Crystal record: HfTaV2C4 (P21/m)

The starting structure is that of TaC (Fm-3m), with 1/2 of the Ta replaced by V and 1/4 of the Ta replaced by Hf in one ordered arrangement.

Method
We optimised the atoms and lattice with plane-wave PBEsol in VASP, keeping the symmetry. For comparison we relaxed it with the machine-learned potential PET-OMAD-S.

Computing times, on virtual CPUs of a shared server
Method | k-points | One run
PBEsol (VASP) | 7×11×4 | 4 min on 8 CPUs
revTPSS (VASP) | 7×11×4 | 6 min on 12 CPUs
PET-OMAD-S | n/a | under 1 s on 1 CPU
One run is the wall time to compute the 16-atom cell from scratch, at fixed geometry with those k-points, plus any analysis of its bands, orbitals and charges, which differs between methods.

The density of states is a broadened average over interpolated bands, and can be 20% or more from the value at the Fermi level itself. The formation energy's elemental references include diamond-cubic C. A review of the runs doubts the density of states, as the average over energy may be far from the value at the Fermi level itself, and can even change the other way.

Properties
Formation energy (eV/atom): PBEsol gives −0.642, PET-OMAD-S gives −0.662
Volume per atom (Å³): PBEsol gives 10.20, PET-OMAD-S gives 10.17
Bulk modulus (GPa): PET-OMAD-S gives 275
Density of states within 0.4 eV of E_F (states/eV per atom): PBEsol gives 0.38

It has no band gap in PBEsol, and the states at the Fermi level are mainly V d.

Stability
At 0 K, PET-OMAD-S finds no imaginary vibration in a supercell of 64 atoms.

Structure
data_HfTaV2C4
_symmetry_space_group_name_H-M 'P21/m'
_symmetry_Int_Tables_number 11
_cell_length_a 5.354
_cell_length_b 3.073
_cell_length_c 10.063
_cell_angle_alpha 90
_cell_angle_beta 99.73
_cell_angle_gamma 90
loop_
_atom_site_label
_atom_site_fract_x
_atom_site_fract_y
_atom_site_fract_z
C1 0.132 0.75 0.1372
C2 0.1338 0.25 0.6119
C3 0.3815 0.25 0.3811
C4 0.6224 0.25 0.1406
V1 0.5036 0.25 0.7385
V2 0.7234 0.25 0.4976
Hf1 0.251 0.25 0.9985
Ta1 0.0017 0.25 0.2666